Computed properties of Ti2SnS5Se (P3m1)

This crystal was derived from Hf2ZrS5Se (P3m1; itself made from HfS2 by substitution) by replacing Hf by Ti, then replacing Zr by Sn.

Structure relaxed by r2SCAN+rVV10 in our DFT code. Also run on that structure: the hybrid HSE06 (our DFT code). Relaxed separately: rVV10 (our DFT code).

Computing times, on virtual CPUs of a shared AMD EPYC server
Method | k-points | One run
r2SCAN+rVV10 (our DFT code) | 10×10×2 | 60 s on 1 CPU
rVV10 (our DFT code) | 10×10×2 | 39 s on 1 CPU
r2SCAN+SOC (our DFT code) | 10×10×2 | 4.3 min on 2 CPUs
SCAN+rVV10 (VASP) | 10×10×2 | not given
HSE06 (our DFT code) | 10×10×2 | 98 s on 6 CPUs
HSE12s+SOC (our DFT code) | 10×10×2 | 6.6 min on 16 CPUs
PBEsol+DMFT (w2dynamics) | 12×12×2 | not given
One run is the wall time to compute the 9-atom cell from scratch, at fixed geometry with those k-points, plus any analysis of its bands, orbitals and charges, which differs between methods. DMFT's k-points and times are for primitive cells, which can have fewer atoms, and one run covers its bands and all the iterations of its loop.

The formation energy's elemental references include the S8 molecule. The density of states is a broadened average over interpolated bands, and can be 20% or more from the value at the Fermi level itself.

Property | Method and value
Band gap (eV) | r2SCAN+rVV10 gives 0.02, HSE06 gives 0.31, rVV10 gives 0.00
Formation energy (eV/atom) | r2SCAN+rVV10 gives −1.197, rVV10 gives −1.044
Volume per atom (Å³) | r2SCAN+rVV10 gives 21.13, rVV10 gives 21.54
Bulk modulus (GPa) | rVV10 gives 40
Density of states at E_F (states/eV per atom) | rVV10 gives 0.15
Shear modulus (GPa) | rVV10 gives 23

Local-orbital LDA in the program CP2K disagrees on the volume per atom, giving 19.36 Å³. Dynamical mean-field theory (PBEsol+DMFT in w2dynamics; U = 3.7 eV and J = 0.57 eV on Ti d; a static U of 3 eV on S p and 3 eV on Se p) describes the paramagnet at 600 K. Such results depend on U and J, and some true Mott insulators stay metals. The paramagnet is a Fermi liquid. It has a mass enhancement of 1.0 and no large unscreened d moment.

At 0 K, r2SCAN+rVV10 finds no imaginary vibration at the zone centre.

{"space_group": "P3m1 (No. 156)", "abc_angstrom": [3.525, 3.525, 17.68], "angles": [90, 90, 120], "sites": [["S", "1c", 0.6667, 0.3333, 0.252], ["S", "1c", 0.6667, 0.3333, 0.5932], ["S", "1b", 0.3333, 0.6667, 0.4231], ["S", "1c", 0.6667, 0.3333, 0.9132], ["S", "1b", 0.3333, 0.6667, 0.7471], ["Se", "1b", 0.3333, 0.6667, 0.0764], ["Sn", "1a", 0, 0, 0.3377], ["Ti", "1a", 0, 0, 0.9872], ["Ti", "1a", 0, 0, 0.6701]]}